Relaxed structures: Sr2HfTiO6

In Sr2HfTiO6, every Ti atom was replaced by Zr or Nb. Each began in the structure of Sr2HfTiO6, and the atoms and the lattice relaxed within its symmetry.

Sr2HfTiO6 (P4/mmm), unstable to distortion according to a learned potential, relaxed in PBEsol (Quantum ESPRESSO):
{"group": "P4/mmm", "cell": {"a": 4.016, "c": 7.962}, "sites": [["Hf", "1c", 0.5, 0.5, 0], ["O", "2e", 0, 0.5, 0.5], ["O", "2f", 0, 0.5, 0], ["O", "2h", 0.5, 0.5, 0.2602], ["Sr", "2g", 0, 0, 0.2625], ["Ti", "1d", 0.5, 0.5, 0.5]]}

Sr2HfZrO6 (P4/mmm), held on the lattice of Sr2HfTiO6, relaxed in PBEsol (Quantum ESPRESSO):
{"group": "P4/mmm", "cell": {"a": 4.016, "c": 7.962}, "sites": [["Hf", "1c", 0.5, 0.5, 0], ["O", "2e", 0, 0.5, 0.5], ["O", "2f", 0, 0.5, 0], ["O", "2h", 0.5, 0.5, 0.2491], ["Sr", "2g", 0, 0, 0.2494], ["Zr", "1d", 0.5, 0.5, 0.5]]}

Sr2HfZrO6 (P4/mmm), held on the lattice of Sr2HfTiO6, relaxed in PBE (SIESTA):
{"group": "P4/mmm", "cell": {"a": 4.063, "c": 8.057}, "sites": [["Hf", "1c", 0.5, 0.5, 0], ["O", "2e", 0, 0.5, 0.5], ["O", "2f", 0, 0.5, 0], ["O", "2h", 0.5, 0.5, 0.249], ["Sr", "2g", 0, 0, 0.2495], ["Zr", "1d", 0.5, 0.5, 0.5]]}
